Relaxed structures: Hf2MoPt

In Hf2MoPt, a fraction x of the Hf atoms was replaced by Ti. Every composition used one cell of 8 atoms with 4 of these sites, and the atoms and the lattice relaxed.

Hf2MoPt (P4/mmm), relaxed in AM05 (VASP):
{"group": "P4/mmm", "cell": {"a": 3.303, "c": 6.408}, "sites": [["Hf", "2g", 0, 0, 0.2443], ["Mo", "1c", 0.5, 0.5, 0], ["Pt", "1d", 0.5, 0.5, 0.5]]}

Hf2MoPt (P4/mmm), relaxed in mBEEF (VASP):
{"group": "P4/mmm", "cell": {"a": 3.302, "c": 6.395}, "sites": [["Hf", "2g", 0, 0, 0.2444], ["Mo", "1c", 0.5, 0.5, 0], ["Pt", "1d", 0.5, 0.5, 0.5]]}

Hf2MoPt (P4/mmm), relaxed in HISS (our DFT code):
{"group": "P4/mmm", "cell": {"a": 3.33, "c": 6.503}, "sites": [["Hf", "2g", 0, 0, 0.2427], ["Mo", "1c", 0.5, 0.5, 0], ["Pt", "1d", 0.5, 0.5, 0.5]]}

Hf2MoPt (P4/mmm), relaxed in rev-vdW-DF2 (CP2K):
{"group": "P4/mmm", "cell": {"a": 3.336, "c": 6.473}, "sites": [["Hf", "2g", 0, 0, 0.2442], ["Mo", "1c", 0.5, 0.5, 0], ["Pt", "1d", 0.5, 0.5, 0.5]]}

Hf3TiMo2Pt2 (I4mm), relaxed in PBEsol (our DFT code):
{"group": "I4mm", "cell": {"a": 4.635, "c": 12.718}, "sites": [["Hf", "2a", 0, 0, 0.3757], ["Hf", "2a", 0, 0, 0.6237], ["Hf", "2a", 0, 0, 0.8789], ["Mo", "4b", 0, 0.5, 0.0034], ["Pt", "4b", 0, 0.5, 0.2487], ["Ti", "2a", 0, 0, 0.1175]]}

HfTiMoPt (I4/mmm), relaxed in PBEsol (our DFT code):
{"group": "I4/mmm", "cell": {"a": 4.577, "c": 12.593}, "sites": [["Hf", "4e", 0, 0, 0.3727], ["Mo", "4d", 0, 0.5, 0.25], ["Pt", "4c", 0, 0.5, 0], ["Ti", "4e", 0, 0, 0.1304]]}

HfTiMoPt (I4/mmm), relaxed in AM05 (VASP):
{"group": "I4/mmm", "cell": {"a": 4.566, "c": 12.571}, "sites": [["Hf", "4e", 0, 0, 0.3729], ["Mo", "4d", 0, 0.5, 0.25], ["Pt", "4c", 0, 0.5, 0], ["Ti", "4e", 0, 0, 0.1304]]}

HfTiMoPt (I4/mmm), relaxed in mBEEF (VASP):
{"group": "I4/mmm", "cell": {"a": 4.573, "c": 12.555}, "sites": [["Hf", "4e", 0, 0, 0.373], ["Mo", "4d", 0, 0.5, 0.25], ["Pt", "4c", 0, 0.5, 0], ["Ti", "4e", 0, 0, 0.1295]]}

HfTiMoPt (I4/mmm), relaxed in HSE06 (our DFT code):
{"group": "I4/mmm", "cell": {"a": 4.597, "c": 12.742}, "sites": [["Hf", "4e", 0, 0, 0.3726], ["Mo", "4d", 0, 0.5, 0.25], ["Pt", "4c", 0, 0.5, 0], ["Ti", "4e", 0, 0, 0.1318]]}

HfTiMoPt (I4/mmm), relaxed in HISS (our DFT code):
{"group": "I4/mmm", "cell": {"a": 4.585, "c": 12.756}, "sites": [["Hf", "4e", 0, 0, 0.3726], ["Mo", "4d", 0, 0.5, 0.25], ["Pt", "4c", 0, 0.5, 0], ["Ti", "4e", 0, 0, 0.1324]]}

HfTiMoPt (I4/mmm), relaxed in rev-vdW-DF2 (CP2K):
{"group": "I4/mmm", "cell": {"a": 4.608, "c": 12.691}, "sites": [["Hf", "4e", 0, 0, 0.3728], ["Mo", "4d", 0, 0.5, 0.25], ["Pt", "4c", 0, 0.5, 0], ["Ti", "4e", 0, 0, 0.1305]]}

HfTi3Mo2Pt2 (I4mm), relaxed in PBEsol (our DFT code):
{"group": "I4mm", "cell": {"a": 4.519, "c": 12.441}, "sites": [["Hf", "2a", 0, 0, 0.8753], ["Mo", "4b", 0, 0.5, 0.0037], ["Pt", "4b", 0, 0.5, 0.2477], ["Ti", "2a", 0, 0, 0.1216], ["Ti", "2a", 0, 0, 0.3813], ["Ti", "2a", 0, 0, 0.6188]]}

Ti2MoPt (P4/mmm), relaxed in AM05 (VASP):
{"group": "P4/mmm", "cell": {"a": 3.147, "c": 6.132}, "sites": [["Mo", "1c", 0.5, 0.5, 0], ["Pt", "1d", 0.5, 0.5, 0.5], ["Ti", "2g", 0, 0, 0.2417]]}

Ti2MoPt (P4/mmm), relaxed in mBEEF (VASP):
{"group": "P4/mmm", "cell": {"a": 3.158, "c": 6.147}, "sites": [["Mo", "1c", 0.5, 0.5, 0], ["Pt", "1d", 0.5, 0.5, 0.5], ["Ti", "2g", 0, 0, 0.2431]]}

Ti2MoPt (P4/mmm), relaxed in HISS (our DFT code):
{"group": "P4/mmm", "cell": {"a": 3.148, "c": 6.217}, "sites": [["Mo", "1c", 0.5, 0.5, 0], ["Pt", "1d", 0.5, 0.5, 0.5], ["Ti", "2g", 0, 0, 0.2391]]}
